Relaxed structures: Pd4In3Al

Films of Pd4In3Al with (110) faces were cut to different thicknesses. Each has the bulk's composition, and bare surfaces. The in-plane lattice was held at the bulk's, and all atoms relaxed.

Pd4In3Al (P4/mmm), relaxed in PBEsol:
{"group": "P4/mmm", "cell": {"a": 3.123, "c": 13.422}, "sites": [["Al", "1d", 0.5, 0.5, 0.5], ["In", "1c", 0.5, 0.5, 0], ["In", "2h", 0.5, 0.5, 0.259], ["Pd", "2g", 0, 0, 0.1284], ["Pd", "2g", 0, 0, 0.3935]]}

The (110) surface of Pd4In3Al (P4/mmm), 4.4 Å film, relaxed in r2SCAN:
16
Lattice="13.4889 0 0 0 4.4418 0 0 0 15.2129" pbc="T T F"
In 3.563 0 6.33
In 9.926 0 6.33
In 0 0 6.491
Pd 5.302 2.221 6.541
Pd 8.187 2.221 6.541
Al 6.744 0 6.583
Pd 1.902 2.221 6.635
Pd 11.587 2.221 6.635
Pd 1.902 0 8.578
Pd 11.587 0 8.578
Al 6.744 2.221 8.629
Pd 5.302 0 8.672
Pd 8.187 0 8.672
In 0 2.221 8.722
In 3.563 2.221 8.883
In 9.926 2.221 8.883

The (110) surface of Pd4In3Al (P4/mmm), 4.4 Å film, relaxed in PBEsol:
16
Lattice="13.4221 0 0 0 4.4167 0 0 0 15.2129" pbc="T T F"
In 3.541 0 6.337
In 9.881 0 6.337
In 0 0 6.485
Al 6.711 0 6.55
Pd 1.881 2.208 6.647
Pd 5.276 2.208 6.563
Pd 8.146 2.208 6.563
Pd 11.541 2.208 6.647
Pd 1.881 0 8.566
Pd 5.276 0 8.65
Pd 8.146 0 8.65
Pd 11.541 0 8.566
In 0 2.208 8.728
Al 6.711 2.208 8.663
In 3.541 2.208 8.875
In 9.881 2.208 8.875

The (110) surface of Pd4In3Al (P4/mmm), 6.6 Å film, relaxed in r2SCAN:
24
Lattice="13.4889 0 0 0 4.4418 0 0 0 17.4258" pbc="T T F"
In 0 0 6.297
In 3.478 0 6.263
In 10.011 0 6.263
Al 6.744 0 6.592
Pd 1.736 2.221 6.605
Pd 11.753 2.221 6.605
Pd 5.29 2.221 6.661
Pd 8.199 2.221 6.661
Pd 1.754 0 8.713
Pd 5.241 0 8.713
Pd 8.248 0 8.713
Pd 11.735 0 8.713
In 0 2.221 8.713
In 3.46 2.221 8.713
Al 6.744 2.221 8.713
In 10.029 2.221 8.713
Al 6.744 0 10.833
Pd 1.736 2.221 10.821
Pd 5.29 2.221 10.764
Pd 8.199 2.221 10.764
Pd 11.753 2.221 10.821
In 0 0 11.129
In 3.478 0 11.162
In 10.011 0 11.162

The (110) surface of Pd4In3Al (P4/mmm), 6.6 Å film, relaxed in PBEsol:
24
Lattice="13.4221 0 0 0 4.4167 0 0 0 17.4258" pbc="T T F"
In 0 0 6.313
In 3.455 0 6.286
In 9.967 0 6.286
Al 6.711 0 6.575
Pd 1.728 2.208 6.625
Pd 11.694 2.208 6.625
Pd 5.261 2.208 6.669
Pd 8.161 2.208 6.669
Pd 1.741 0 8.713
Pd 5.22 0 8.713
Pd 8.202 0 8.713
Pd 11.681 0 8.713
In 0 2.208 8.713
In 3.447 2.208 8.713
Al 6.711 2.208 8.713
In 9.975 2.208 8.713
Pd 1.728 2.208 10.801
Pd 5.261 2.208 10.757
Pd 8.161 2.208 10.757
Pd 11.694 2.208 10.801
Al 6.711 0 10.851
In 0 0 11.113
In 3.455 0 11.139
In 9.967 0 11.139

The (110) surface of Pd4In3Al (P4/mmm), 8.9 Å film, relaxed in r2SCAN:
32
Lattice="13.4889 0 0 0 4.4418 0 0 0 19.6387" pbc="T T F"
In 0 0 6.256
In 3.489 0 6.309
In 10 0 6.309
Al 6.744 0 6.631
Pd 1.736 2.221 6.564
Pd 11.753 2.221 6.564
Pd 5.292 2.221 6.676
Pd 8.196 2.221 6.676
In 0 2.221 8.649
In 3.444 2.221 8.666
Al 6.744 2.221 8.715
In 10.045 2.221 8.666
Pd 1.716 0 8.759
Pd 5.265 0 8.81
Pd 8.224 0 8.81
Pd 11.773 0 8.759
Pd 5.265 2.221 10.828
Pd 8.224 2.221 10.828
Al 6.744 0 10.924
Pd 1.716 2.221 10.88
Pd 11.773 2.221 10.88
In 0 0 10.989
In 3.444 0 10.972
In 10.045 0 10.972
Pd 5.292 0 12.963
Pd 8.196 0 12.963
Al 6.744 2.221 13.008
Pd 1.736 0 13.074
Pd 11.753 0 13.074
In 3.489 2.221 13.33
In 10 2.221 13.33
In 0 2.221 13.383

The (110) surface of Pd4In3Al (P4/mmm), 8.9 Å film, relaxed in PBEsol:
32
Lattice="13.4221 0 0 0 4.4167 0 0 0 19.6387" pbc="T T F"
In 0 0 6.29
In 3.465 0 6.334
In 9.957 0 6.334
Al 6.711 0 6.618
Pd 1.725 2.208 6.594
Pd 11.698 2.208 6.594
Pd 5.264 2.208 6.69
Pd 8.158 2.208 6.69
In 0 2.208 8.664
In 3.431 2.208 8.678
Al 6.711 2.208 8.725
In 9.992 2.208 8.678
Pd 1.707 0 8.764
Pd 5.239 0 8.807
Pd 8.183 0 8.807
Pd 11.715 0 8.764
Pd 5.239 2.208 10.831
Pd 8.183 2.208 10.831
Al 6.711 0 10.914
Pd 1.707 2.208 10.875
Pd 11.715 2.208 10.875
In 0 0 10.975
In 3.431 0 10.96
In 9.992 0 10.96
Pd 5.264 0 12.949
Pd 8.158 0 12.949
Pd 1.725 0 13.045
Pd 11.698 0 13.045
Al 6.711 2.208 13.02
In 0 2.208 13.349
In 3.465 2.208 13.305
In 9.957 2.208 13.305

The (110) surface of Pd4In3Al (P4/mmm), 11.1 Å film, relaxed in r2SCAN:
40
Lattice="13.4889 0 0 0 4.4418 0 0 0 21.8516" pbc="T T F"
In 0 0 6.226
In 3.499 0 6.305
In 9.99 0 6.305
Pd 1.728 2.221 6.512
Pd 11.761 2.221 6.512
Al 6.744 0 6.666
Pd 5.291 2.221 6.675
Pd 8.198 2.221 6.675
In 0 2.221 8.613
Pd 1.714 0 8.734
Pd 11.775 0 8.734
In 3.437 2.221 8.655
Al 6.744 2.221 8.737
In 10.052 2.221 8.655
Pd 5.27 0 8.838
Pd 8.219 0 8.838
In 0 0 10.926
In 3.428 0 10.926
Al 6.744 0 10.926
In 10.061 0 10.926
Pd 1.696 2.221 10.926
Pd 5.284 2.221 10.926
Pd 8.205 2.221 10.926
Pd 11.793 2.221 10.926
Pd 5.27 0 13.013
Pd 8.219 0 13.013
Pd 1.714 0 13.118
Pd 11.775 0 13.118
Al 6.744 2.221 13.114
In 0 2.221 13.239
In 3.437 2.221 13.196
In 10.052 2.221 13.196
Al 6.744 0 15.186
Pd 5.291 2.221 15.176
Pd 8.198 2.221 15.176
Pd 1.728 2.221 15.34
Pd 11.761 2.221 15.34
In 3.499 0 15.546
In 9.99 0 15.546
In 0 0 15.625

The (110) surface of Pd4In3Al (P4/mmm), 11.1 Å film, relaxed in PBEsol:
40
Lattice="13.4221 0 0 0 4.4167 0 0 0 21.8516" pbc="T T F"
In 0 0 6.263
In 3.471 0 6.342
In 9.951 0 6.342
Pd 1.714 2.208 6.552
Pd 11.708 2.208 6.552
Al 6.711 0 6.659
Pd 5.264 2.208 6.695
Pd 8.158 2.208 6.695
In 0 2.208 8.64
Pd 1.703 0 8.745
Pd 11.719 0 8.745
In 3.423 2.208 8.675
In 9.999 2.208 8.675
Pd 5.245 0 8.841
Pd 8.177 0 8.841
Al 6.711 2.208 8.75
In 0 0 10.926
In 3.414 0 10.926
Al 6.711 0 10.926
In 10.008 0 10.926
Pd 1.689 2.208 10.926
Pd 5.257 2.208 10.926
Pd 8.165 2.208 10.926
Pd 11.734 2.208 10.926
Pd 5.245 0 13.011
Pd 8.177 0 13.011
Pd 1.703 0 13.107
Pd 11.719 0 13.107
Al 6.711 2.208 13.101
In 0 2.208 13.211
In 3.423 2.208 13.177
In 9.999 2.208 13.177
Al 6.711 0 15.193
Pd 5.264 2.208 15.156
Pd 8.158 2.208 15.156
Pd 1.714 2.208 15.3
Pd 11.708 2.208 15.3
In 3.471 0 15.51
In 9.951 0 15.51
In 0 0 15.589
